Relaxed structures: Zr3CN

Superlattices of Zr3CN and Hf3CN were built with (0001) interfaces. Each has n planes of Zr and then n of Hf, and n was varied. Each stands free: its atoms and lattice relaxed, so the two kinds of layer share one in-plane lattice. The two pure crystals are given unstrained, in the same structure.

Hf3Zr3C2N2 (R3), 2 + 2 superlattice, relaxed in PBEsol (VASP):
{"group": "R3", "cell": {"a": 5.613, "c": 31.353}, "sites": [["C", "3a", 0, 0, 0.207], ["C", "3a", 0, 0, 0.2942], ["C", "3a", 0, 0, 0.7047], ["C", "3a", 0, 0, 0.7941], ["Hf", "9b", 0.0003, 0.6724, 0.2505], ["Hf", "9b", 0.0117, 0.3448, 0.6662], ["N", "3a", 0, 0, 0.0426], ["N", "3a", 0, 0, 0.4557], ["N", "3a", 0, 0, 0.546], ["N", "3a", 0, 0, 0.9557], ["Zr", "9b", 0.0003, 0.3219, 0.5005], ["Zr", "9b", 0.0049, 0.6669, 0.4162]]}
